Relaxed structures: YScO2

In YScO2, one Sc atom in 7 was replaced by V or Bi. All runs used one cell of 28 atoms, in which the atoms and the lattice relaxed.

YScO2 (R-3m), relaxed in r2SCAN+rVV10:
{"group": "R-3m", "cell": {"a": 3.549, "c": 18.243}, "sites": [["O", "6c", 0, 0, 0.3898], ["Sc", "3b", 0, 0, 0.5], ["Y", "3a", 0, 0, 0]]}

V substituting for Sc in YScO2 (R-3m), 1 in 7, spin-polarized, relaxed in r2SCAN:
{"group": "R-3", "cell": {"a": 9.412, "c": 18.129}, "sites": [["O", "6c", 0, 0, 0.1043], ["O", "18f", 0.0462, 0.8073, 0.556], ["O", "18f", 0.0477, 0.812, 0.7778], ["Sc", "18f", 0.0467, 0.81, 0.6668], ["V", "3a", 0, 0, 0], ["Y", "3b", 0, 0, 0.5], ["Y", "18f", 0.0476, 0.8092, 0.165]]}

V substituting for Sc in YScO2 (R-3m), 1 in 7, spin-polarized, relaxed in PBEsol:
{"group": "R-3", "cell": {"a": 9.347, "c": 17.964}, "sites": [["O", "6c", 0, 0, 0.1042], ["O", "18f", 0.0458, 0.807, 0.556], ["O", "18f", 0.0477, 0.8122, 0.7778], ["Sc", "18f", 0.0473, 0.8096, 0.6669], ["V", "3a", 0, 0, 0], ["Y", "3b", 0, 0, 0.5], ["Y", "18f", 0.0477, 0.8093, 0.1647]]}

V substituting for Sc in YScO2 (R-3m), 1 in 7, spin-polarized, relaxed in r2SCAN+rVV10:
{"group": "R-3", "cell": {"a": 9.385, "c": 18.095}, "sites": [["O", "6c", 0, 0, 0.1041], ["O", "18f", 0.0461, 0.8072, 0.556], ["O", "18f", 0.0476, 0.8122, 0.7778], ["Sc", "18f", 0.0466, 0.81, 0.6668], ["V", "3a", 0, 0, 0], ["Y", "3b", 0, 0, 0.5], ["Y", "18f", 0.0476, 0.8091, 0.1649]]}

Bi substituting for Sc in YScO2 (R-3m), 1 in 7, spin-polarized, relaxed in PBEsol (doubtful):
{"group": "R-3", "cell": {"a": 9.276, "c": 18.533}, "sites": [["Bi", "3b", 0, 0, 0.5], ["O", "6c", 0, 0, 0.3723], ["O", "18f", 0.0521, 0.2538, 0.2735], ["O", "18f", 0.0568, 0.2411, 0.0575], ["Sc", "18f", 0.0512, 0.2441, 0.166], ["Y", "3a", 0, 0, 0], ["Y", "18f", 0.0483, 0.2379, 0.6742]]}

Bi substituting for Sc in YScO2 (R-3m), 1 in 7, spin-polarized, relaxed in r2SCAN+rVV10 (doubtful):
{"group": "R-3", "cell": {"a": 9.304, "c": 18.664}, "sites": [["Bi", "3b", 0, 0, 0.5], ["O", "6c", 0, 0, 0.3725], ["O", "18f", 0.0534, 0.2548, 0.2732], ["O", "18f", 0.0578, 0.2419, 0.0573], ["Sc", "18f", 0.0495, 0.2388, 0.1659], ["Y", "3a", 0, 0, 0], ["Y", "18f", 0.0485, 0.2379, 0.6743]]}
